Relaxed structures: Co2Ni8Zn

Films of Co2Ni8Zn were cut with (001) or (100) faces. Each has the bulk's composition, and bare surfaces. Indices refer to the conventional cell of the ordered crystal (C2/m). The in-plane lattice was held at the bulk's, and all atoms relaxed.

Co2Ni8Zn (C2/m), spin-polarized, relaxed in r2SCAN:
{"group": "C2/m", "cell": {"a": 12.636, "b": 3.518, "c": 5.485, "beta": 104.43}, "sites": [["Co", "4i", 0.2292, 0.5, 0.6356], ["Ni", "4i", 0.048, 0.5, 0.7225], ["Ni", "4i", 0.0916, 0, 0.4583], ["Ni", "4i", 0.138, 0.5, 0.1869], ["Ni", "4i", 0.1836, 0, 0.9091], ["Zn", "2a", 0, 0, 0]]}

The (001) surface of Co2Ni8Zn (C2/m), 10.6 Å film, spin-polarized, relaxed in r2SCAN:
22
Lattice="3.5186 0 0 -1.7593 6.318 0 0 0 23.197" pbc="T T F"
Ni 1.759 4.373 6.593
Co 1.759 1.976 7.153
Ni 0 5.853 7.456
Ni 0 3.413 7.898
Ni 0 1.022 8.428
Zn 1.759 4.907 8.951
Ni 1.759 2.451 9.449
Ni 1.759 0.059 9.93
Ni 0 3.901 10.418
Co 0 1.478 10.891
Ni 1.759 5.402 11.378
Ni 1.759 2.976 11.819
Co 1.759 0.582 12.306
Ni 0 4.478 12.779
Ni 0 2.002 13.267
Ni 1.759 5.928 13.748
Zn 1.759 3.472 14.246
Ni 1.759 1.039 14.769
Ni 0 4.966 15.299
Ni 0 2.526 15.741
Co 0 0.085 16.044
Ni 1.759 4.006 16.604

The (001) surface of Co2Ni8Zn (C2/m), 10.6 Å film, spin-polarized, relaxed in PBEsol:
22
Lattice="3.4792 0 0 -1.7396 6.2927 0 0 0 23.197" pbc="T T F"
Ni 1.74 4.373 6.614
Co 1.74 1.985 7.151
Ni 0 5.864 7.456
Ni 0 3.394 7.884
Ni 0 1.024 8.427
Zn 1.74 4.895 8.953
Ni 1.74 2.453 9.439
Ni 1.74 0.08 9.932
Ni 0 3.897 10.416
Co 0 1.486 10.893
Ni 1.74 5.394 11.383
Ni 1.74 2.951 11.814
Co 1.74 0.567 12.304
Ni 0 4.448 12.781
Ni 0 1.972 13.265
Ni 1.74 5.892 13.758
Zn 1.74 3.45 14.244
Ni 1.74 1.029 14.77
Ni 0 4.951 15.313
Ni 0 2.481 15.741
Co 0 0.068 16.046
Ni 1.74 3.972 16.583

The (100) surface of Co2Ni8Zn (C2/m), 12.2 Å film, spin-polarized, relaxed in r2SCAN:
22
Lattice="3.5186 0 0 0 5.4843 0 0 0 24.6379" pbc="T T F"
Co 0 4.442 6.635
Ni 1.759 0.575 7.116
Ni 0 2.208 7.521
Ni 1.759 3.854 8.104
Ni 0 0.009 8.7
Zn 1.759 1.676 9.27
Ni 0 3.318 9.824
Ni 1.759 4.9 10.391
Ni 0 1.053 10.948
Ni 1.759 2.717 11.507
Co 0 4.354 12.062
Co 1.759 0.489 12.576
Ni 0 2.125 13.13
Ni 1.759 3.789 13.69
Ni 0 5.427 14.247
Ni 1.759 1.525 14.814
Zn 0 3.167 15.368
Ni 1.759 4.834 15.938
Ni 0 0.989 16.534
Ni 1.759 2.635 17.117
Ni 0 4.268 17.522
Co 1.759 0.401 18.003
